Computed properties of Rb5AuO2Se (P4/mmm)

This crystal was derived from Cs5AuO2Te (P4/mmm) by replacing Te by Se, then replacing Cs by Rb.

Structure relaxed by r2SCAN in the program VASP. Also run on that structure: G0W0@HSE06 (VASP). Relaxed separately: PBEsol (VASP).

Computing times, on virtual CPUs of a shared Intel Xeon server
Method | k-points | One run
r2SCAN (VASP) | 5×5×3 | 4.2 min on 1 CPU
PBEsol (VASP) | 5×5×3 | 2 min on 1 CPU
SCAN (VASP) | 5×5×3 | 6.6 min on 1 CPU
SCAN+rVV10 (VASP) | 5×5×3 | 3.1 min on 2 CPUs
DD-PBE0 (VASP) | 3×3×2 | 2 min on 8 CPUs
HSE06 (VASP) | 3×3×2 | 3.5 min on 8 CPUs
G0W0@HSE06 (VASP) | 2×2×2 | 20 min on 16 CPUs
evGW0@r2SCAN (VASP) | 2×2×2 | 10 min on 16 CPUs
One run is the wall time to compute the 9-atom cell from scratch, at fixed geometry with those k-points, plus any analysis of its bands, orbitals and charges, which differs between methods. One run of DD-PBE0 (VASP) leaves out the run for its permittivity.

The G0W0@HSE06 gap is rough, as its basis and k-mesh aren't fully converged.

data_Rb5AuO2Se
_symmetry_space_group_name_H-M 'P4/mmm'
_symmetry_Int_Tables_number 123
_cell_length_a 5.576
_cell_length_b 5.576
_cell_length_c 9.409
_cell_angle_alpha 90
_cell_angle_beta 90
_cell_angle_gamma 90
loop_
_atom_site_label
_atom_site_fract_x
_atom_site_fract_y
_atom_site_fract_z
O1 0 0 0.2868
Se1 0.5 0.5 0
Rb1 0 0 0
Rb2 0 0.5 0.2538
Au1 0 0 0.5

Property | Method and value
Band gap (eV) | r2SCAN gives 1.50, G0W0@HSE06 gives 2.80, PBEsol gives 1.35
Formation energy (eV/atom) | r2SCAN gives −1.194, PBEsol gives −1.051
Volume per atom (Å³) | r2SCAN gives 32.50, PBEsol gives 31.73
Bulk modulus (GPa) | r2SCAN gives 24, PBEsol gives 24
Harmonic-mean electron mass (m_e) | r2SCAN gives 0.943
Shear modulus (GPa) | r2SCAN gives 11, PBEsol gives 10

In r2SCAN the gap is indirect; the valence edge is mainly O p and Au d. The self-consistent evGW0@r2SCAN in the program VASP gives a band gap of 2.67 eV. The hybrid DD-PBE0 in the program VASP disagrees on the band gap, giving 3.52 eV.

At 0 K, PBEsol finds no imaginary vibration at the zone centre, though the machine-learned potential MACE-MPA-0 finds a vibration that is very soft or unstable.